Crystal record: Co2NiPd11Sb2 (I4/mmm)

Co2NiPd11Sb2 was modelled from CoNi6Sb (P4/mmm) by replacing 91.7% of the Ni by Pd in an ordered pattern. The last r2SCAN run on this cell left a force of 0.16 eV/Å and a stress of 1.3 GPa, so it isn't at rest in the electronic state that this run found.

Structure relaxed by r2SCAN in the program VASP. Relaxed separately: PBEsol (VASP) and the machine-learned potential PET-OMat-S.

Computing times, on virtual CPUs of a shared Intel Xeon server
Method | k-points | One run
r2SCAN (VASP) | 7×7×7 | not given
PBEsol (VASP) | 7×7×7 | not given
PET-OMat-S | n/a | under 1 s on 1 CPU
PBEsol+DMFT (w2dynamics) | 6×6×6 | 34 min on 16 CPUs
One run is the wall time to compute the 16-atom cell from scratch, at fixed geometry with those k-points, plus any analysis of its bands, orbitals and charges, which differs between methods. DMFT's k-points and times are for primitive cells, which can have fewer atoms, and one run covers its bands and all the iterations of its loop.

r2SCAN tends to overstate a metal's moments. The spins were started parallel, and another order may lie lower.

The crystal is tetragonal (I4/mmm). Its primitive cell in extended XYZ format, in Å:
16
Lattice="0 5.5992 0 0 0 -5.5992 -7.6796 -2.7996 2.7996" pbc="T T T"
Co 0 0 0
Co 0 2.8 -2.8
Ni 0 0 -2.8
Pd 0 2.8 0
Pd -3.858 0 -2.8
Pd -3.822 2.8 0
Pd -1.796 1.38 -4.18
Pd -1.796 4.219 -1.42
Pd -5.883 1.42 1.38
Pd -5.883 -1.42 -1.38
Pd -1.796 4.219 -4.18
Pd -1.796 1.38 -1.42
Pd -5.883 -1.42 1.38
Pd -5.883 1.42 -1.38
Sb -3.84 0 0
Sb -3.84 2.8 -2.8

Formation energy (eV/atom): r2SCAN gives −0.137, PBEsol gives −0.147, PET-OMat-S gives −0.151
Spin moment per atom (μB): r2SCAN gives 0.47, PBEsol gives 0.43
Volume per atom (Å³): r2SCAN gives 15.05, PBEsol gives 14.56, PET-OMat-S gives 15.25
Bulk modulus (GPa): PET-OMat-S gives 149

It has no band gap in r2SCAN, and the states at the Fermi level are mainly Co d and Pd d. Dynamical mean-field theory (PBEsol+DMFT in w2dynamics; U = 7.3 eV and J = 0.88 eV on Co d; U = 8.5 eV and J = 0.93 eV on Ni d; U = 5.1 eV and J = 0.7 eV on Pd d; a static U of 2 eV on Sb p) describes the paramagnet at 600 K. Such results depend on U and J, and some true Mott insulators stay metals. The paramagnet is a metal whose carriers scatter off the localised d electrons of Co, so no mass enhancement is given. It has unscreened d moments of up to 1.9 μB.

At 0 K, PET-OMat-S finds no imaginary vibration in a supercell of 64 atoms. Its r2SCAN energy of mixing from CoNi6Sb and CoPd6Sb in the P4/mmm structure is +13 meV/atom.